Crystal record: YAuOSe (R3m)

This crystal was built from YAgOTe (R3m; itself made from SrO by substitution) by replacing Te by Se, then replacing Ag by Au.

VASP relaxed the cell in PBEsol, with PBE PAW potentials (O, Se, Y_sv, Au), a 520 eV cutoff, Gaussian smearing of 0.1 eV. A copy was also relaxed with the machine-learned potential MACE-MPA-0.

Computing times, on virtual CPUs of a shared server
Method | k-points | One run
PBEsol (VASP) | 11×11×11 | 2.3 min on 1 CPU
MS2 (VASP) | 11×11×11 | 3.9 min on 2 CPUs
MACE-MPA-0 | n/a | under 1 s on 1 CPU
One run is the wall time to compute the 4-atom cell from scratch, at fixed geometry with those k-points, plus any analysis of its bands, orbitals and charges, which differs between methods.

A machine-learned potential finds that this structure, once disturbed, distorts and gains at least 204 meV per atom. The density of states is a broadened average over interpolated bands, and can be 20% or more from the value at the Fermi level itself. The Fermi velocity is from interpolated bands, which at times puts it 10 to 20% too low.

The crystal is trigonal (R3m). Its primitive cell in POSCAR format:
YAuOSe
1.0
1.9971 3.4591 0
-1.9971 3.4591 0
0 -2.306 5.3489
O Y Au Se
1 1 1 1
Direct
0.0369 0.0369 0.1106
0.7104 0.7104 0.1311
0.2364 0.2364 0.7091
0.5164 0.5164 0.5492

Method | Formation energy (eV/atom) | Volume per atom (Å³) | Density of states at E_F (states/eV per atom) | Mean Fermi velocity (10⁵ m/s)
PBEsol | −1.512 | 18.48 | 0.23 | 2.6
MACE-MPA-0 | −1.511 | 19.85 | n/a | n/a

It has no band gap in PBEsol.

At 0 K, MACE-MPA-0 finds almost no stiffness against one strain.